Ti4HfSiN2 (P-6m2)

Ti4HfSiN2 was derived from Ti4SnSiN2 (P-6m2) by replacing Sn by Hf.

Our DFT code relaxed the cell in r2SCAN, with our DFT code's soft PAW datasets, plane waves to 500 eV, Gaussian smearing of 0.1 eV. That geometry also served for RPA@r2SCAN (VASP). A copy was also relaxed with the hybrid HSE06 (our DFT code) and PBEsol (our DFT code).

Computing times, on virtual CPUs of a shared AMD EPYC server
Method | k-points | One run
r2SCAN (our DFT code) | 14×14×3 | 44 s on 1 CPU
PBEsol (our DFT code) | 14×14×3 | 27 s on 1 CPU
r2SCAN+SOC (our DFT code) | 14×14×3 | 1.7 min on 1 CPU
HSE06 (our DFT code) | 11×11×3 | 36 s on 6 CPUs
RPA@r2SCAN (VASP) | n/a | not given
One run is the wall time to compute the 8-atom cell from scratch, at fixed geometry with those k-points, plus any analysis of its bands, orbitals and charges, which differs between methods. The RPA's time for a cell covers about twenty starts of its program, on the primitive cell and several k-meshes, which count as one run.

The RPA's numerical error is about 5 meV per atom in a crystal with a clear gap and 15 in one without, or at times three times that, so it doesn't resolve smaller differences. HSE06 tends to make a metal's bands too wide and its moments too large, so a GGA is often nearer to measurement. The density of states is a broadened average over interpolated bands, and can be 20% or more from the value at the Fermi level itself.

Property | Method and value
Formation energy (eV/atom) | r2SCAN gives −1.172, HSE06 gives −1.131, PBEsol gives −1.202, RPA@r2SCAN gives −1.056
Volume per atom (Å³) | r2SCAN gives 13.50, HSE06 gives 13.37, PBEsol gives 13.21
Density of states at E_F (states/eV per atom) | r2SCAN gives 0.61, HSE06 gives 0.48, PBEsol gives 0.64
Highest phonon at Γ (cm⁻¹) | PBEsol gives 593

It has no band gap in r2SCAN, and the states at the Fermi level are mainly Ti d. It has none in HSE06 either.

At 0 K, r2SCAN finds a vibration that is very soft or unstable.

data_Ti4HfSiN2
_symmetry_space_group_name_H-M 'P-6m2'
_symmetry_Int_Tables_number 187
_cell_length_a 3.006
_cell_length_b 3.006
_cell_length_c 13.799
_cell_angle_alpha 90
_cell_angle_beta 90
_cell_angle_gamma 120
loop_
_atom_site_label
_atom_site_fract_x
_atom_site_fract_y
_atom_site_fract_z
N1 0.3333 0.6667 0.2697
Si1 0 0 0.5
Ti1 0.6667 0.3333 0.355
Ti2 0 0 0.186
Hf1 0.6667 0.3333 0